Crystal record: VSn3S4Te4 (P3m1)

The starting structure is that of SnS2 (P6_3mc), with 1/2 of the S replaced by Te and 1/4 of the Sn replaced by V in one ordered arrangement.

How was it computed?
r2SCAN+rVV10: meta-GGA DFT (our DFT code), gave the structure
HSE06: hybrid DFT (our DFT code), at the r2SCAN+rVV10 geometry

Computing times, on virtual CPUs of a shared AMD EPYC server
Method | k-points | One run
r2SCAN+rVV10 (our DFT code) | 9×9×1 | 60 s on 2 CPUs
r2SCAN+rVV10 (VASP) | 9×9×1 | not given
r2SCAN+rVV10+SOC (VASP) | 9×9×1 | not given
rMS-RPBEl (VASP) | 9×9×1 | not given
TPSS (VASP) | 9×9×1 | not given
HSE06 (our DFT code) | 9×9×1 | 1.7 min on 8 CPUs
PBEsol+DMFT (w2dynamics) | 10×10×2 | not given
One run is the wall time to compute the 12-atom cell from scratch, at fixed geometry with those k-points, plus any analysis of its bands, orbitals and charges, which differs between methods. DMFT's k-points and times are for primitive cells, which can have fewer atoms, and one run covers its bands and all the iterations of its loop.

r2SCAN+rVV10 tends to overstate a metal's moments. The formation energy's elemental references include the S8 molecule. HSE06 tends to make a metal's bands too wide and its moments too large, so a GGA is often nearer to measurement. The density of states is a broadened average over interpolated bands, and can be 20% or more from the value at the Fermi level itself. Bulk VSn3S4Te4 was computed with parallel spins. At its relaxed geometry under rVV10, the lower of two antiparallel starts ends within 15 meV per magnetic atom, so the true order is left open.

What does the calculation predict?
Method | Formation energy (eV/atom) | Spin moment per atom (μB) | Volume per atom (Å³) | Density of states within 0.4 eV of E_F (states/eV per atom)
r2SCAN+rVV10 | −0.380 | 0.10 | 26.31 | 0.38
HSE06 | n/a | 0.14 | n/a | 0.24

It has no band gap in r2SCAN+rVV10, and the states at the Fermi level are mainly Te p and V d. It has none in HSE06 either. rVV10 in our DFT code disagrees on the density of states within 0.4 eV of E_F, giving 0.54 states/eV per atom. Dynamical mean-field theory (PBEsol+DMFT in w2dynamics; U = 4.9 eV and J = 0.64 eV on V d; a static U of 3 eV on S p and 2 eV on Te p) describes the paramagnet at 600 K. Such results depend on U and J, and some true Mott insulators stay metals. The paramagnet is a metal whose carriers scatter strongly off the large moments of V, so no mass enhancement is given. It has unscreened d moments of up to 2.1 μB.

Where are the atoms?
data_VSn3S4Te4
_symmetry_space_group_name_H-M 'P3m1'
_symmetry_Int_Tables_number 156
_cell_length_a 3.763
_cell_length_b 3.763
_cell_length_c 25.745
_cell_angle_alpha 90
_cell_angle_beta 90
_cell_angle_gamma 120
loop_
_atom_site_label
_atom_site_fract_x
_atom_site_fract_y
_atom_site_fract_z
S1 0 0 0.9873
S2 0.6667 0.3333 0.8731
S3 0 0 0.5046
S4 0 0 0.7618
V1 0.3333 0.6667 0.3166
Sn1 0.6667 0.3333 0.0431
Sn2 0.3333 0.6667 0.8178
Sn3 0.6667 0.3333 0.5604
Te1 0.6667 0.3333 0.381
Te2 0.3333 0.6667 0.1175
Te3 0 0 0.252
Te4 0.3333 0.6667 0.6348